Relaxed structures: CTe2

Hydrostatic pressure was applied to CTe2. The atoms and the lattice relaxed at each pressure.

CTe2 (Pbcn), relaxed in LDA (CP2K):
{"group": "Pbcn", "cell": {"a": 6.246, "b": 7.988, "c": 7.403}, "sites": [["C", "4c", 0, 0.3649, 0.75], ["Te", "8d", 0.2487, 0.1479, 0.3955]]}

CTe2 (Pbcn), at 0.5 GPa, relaxed in HSE06+D3 (VASP):
{"group": "Pbcn", "cell": {"a": 6.422, "b": 8.308, "c": 7.804}, "sites": [["C", "4c", 0, 0.3585, 0.75], ["Te", "8d", 0.245, 0.3522, 0.8852]]}

CTe2 (Pbcn), at 0.5 GPa, relaxed in rVV10 (our DFT code):
{"group": "Pbcn", "cell": {"a": 6.349, "b": 8.106, "c": 7.497}, "sites": [["C", "4c", 0, 0.3691, 0.75], ["Te", "8d", 0.2482, 0.1421, 0.3938]]}

CTe2 (Pbcn), at 1 GPa, relaxed in HSE06+D3 (VASP):
{"group": "Pbcn", "cell": {"a": 6.3, "b": 8.129, "c": 7.583}, "sites": [["C", "4c", 0, 0.3634, 0.75], ["Te", "8d", 0.2497, 0.355, 0.8891]]}

CTe2 (Pbcn), at 1 GPa, relaxed in rVV10 (our DFT code):
{"group": "Pbcn", "cell": {"a": 6.287, "b": 7.997, "c": 7.395}, "sites": [["C", "4c", 0, 0.3721, 0.75], ["Te", "8d", 0.2458, 0.141, 0.3958]]}

CTe2 (Pbcn), at 1.5 GPa, relaxed in HSE06+D3 (VASP):
{"group": "Pbcn", "cell": {"a": 6.209, "b": 7.998, "c": 7.421}, "sites": [["C", "4c", 0, 0.3671, 0.75], ["Te", "8d", 0.2468, 0.143, 0.3923]]}

CTe2 (Pbcn), at 1.5 GPa, relaxed in rVV10 (our DFT code):
{"group": "Pbcn", "cell": {"a": 6.233, "b": 7.907, "c": 7.309}, "sites": [["C", "4c", 0, 0.3747, 0.75], ["Te", "8d", 0.2436, 0.1401, 0.3975]]}

CTe2 (Pbcn), at 1.5 GPa, relaxed in r2SCAN+D3(BJ) (our DFT code):
{"group": "Pbcn", "cell": {"a": 6.246, "b": 7.921, "c": 7.313}, "sites": [["C", "4c", 0, 0.3721, 0.75], ["Te", "8d", 0.2469, 0.1394, 0.3945]]}

CTe2 (Pbcn), at 1.5 GPa, relaxed in LDA (CP2K):
{"group": "Pbcn", "cell": {"a": 6.051, "b": 7.68, "c": 7.074}, "sites": [["C", "4c", 0, 0.378, 0.75], ["Te", "8d", 0.2402, 0.1422, 0.4016]]}
